BeCuAs (R-3m)

BeCuAs was built from BeCuP (R-3m) by replacing P by As.

We optimised the atoms and lattice with plane-wave r2SCAN in VASP, keeping the symmetry. We then ran the hybrid HSE06 (VASP) on the result.

Computing times, on virtual CPUs of a shared Intel Xeon server
Method | k-points | One run
r2SCAN (VASP) | 12×12×12 | 3.7 min on 6 CPUs
TASK (VASP) | 12×12×12 | 6.4 min on 2 CPUs
HSE06 (VASP) | 7×7×7 | 20 min on 16 CPUs
One run is the wall time to compute the 6-atom cell from scratch, at fixed geometry with those k-points, plus any analysis of its bands, orbitals and charges, which differs between methods.

For the thermal conductivity, force constants were fitted to randomly displaced supercells, with k-meshes of their own, for the phonons' Boltzmann equation with three-phonon, four-phonon and isotope scattering. The crystal is perfect, ordered and at its 0 K volume, and conduction and scattering by electrons are left out. With r2SCAN or PBEsol, half of about 90 measured crystals came within a fifth and nine in ten within a factor of 2, not counting the softest and most anharmonic, for which no value is given. Heat that tunnels between modes is added, by Wigner's formula. Where no program gave Born charges under r2SCAN, PBEsol's were used, which in eleven tests changed a value by up to 4%. Where vibrations are sensitive to thermal motion, as here, PBEsol has typically come out a sixth too low.

The crystal is trigonal (R-3m). Its primitive cell in fractional coordinates:
a, b, c = 3.898, 3.898, 6.811 Å; α, β, γ = 106.63°, 90°, 60°
Be 0.3802 0.2397 0.8595
Be 0.6198 0.7603 0.1405
As 0.2586 0.4828 0.2242
As 0.7414 0.5172 0.7758
Cu 0.1288 0.7424 0.6136
Cu 0.8712 0.2576 0.3864

At 0 K, r2SCAN finds no imaginary vibration at the zone centre, though PBEsol in the program VASP finds a vibration that is very soft or unstable.

Property | Method and value
Band gap (eV) | r2SCAN gives 0.75, HSE06 gives 1.11
Formation energy (eV/atom) | r2SCAN gives −0.039
Volume per atom (Å³) | r2SCAN gives 14.10
Mean lattice thermal conductivity at 300 K (W/(m K)) | r2SCAN gives 1.58

In r2SCAN the gap is indirect; the valence edge is mainly As p and Cu d.